Computed properties of W4S3Te5 (Cm)

The starting structure is that of WTe2 (P6_3/mmc), with 3/8 of the Te replaced by S in one ordered arrangement.

Method
The geometry is from rev-vdW-DF2 (VASP, 450 eV cutoff) under symmetry constraints.

Computing times, on virtual CPUs of a shared server
Method | k-points | One run
rev-vdW-DF2 (VASP) | 8×5×8 | 3.6 min on 8 CPUs
SCAN (VASP) | 8×5×8 | 7.2 min on 4 CPUs
One run is the wall time to compute the 12-atom cell from scratch, at fixed geometry with those k-points, plus any analysis of its bands, orbitals and charges, which differs between methods.

The formation energy's elemental references include the S8 molecule.

Properties
Property | rev-vdW-DF2
Formation energy (eV/atom) | −0.344

Structure
data_W4S3Te5
_symmetry_space_group_name_H-M 'Cm'
_symmetry_Int_Tables_number 8
_cell_length_a 27.762
_cell_length_b 3.393
_cell_length_c 5.866
_cell_angle_alpha 90
_cell_angle_beta 102.12
_cell_angle_gamma 90
loop_
_atom_site_label
_atom_site_fract_x
_atom_site_fract_y
_atom_site_fract_z
S1 0.4374 0 0.105
S2 0.9377 0 0.6046
S3 0.1796 0 0.5108
Te1 0.5568 0 0.891
Te2 0.3132 0 0.9798
Te3 0.6931 0 0.0263
Te4 0.053 0 0.3842
Te5 0.813 0 0.4826
W1 0.8831 0 0.2178
W2 0.1248 0 0.7796
W3 0.3835 0 0.7171
W4 0.6248 0 0.3013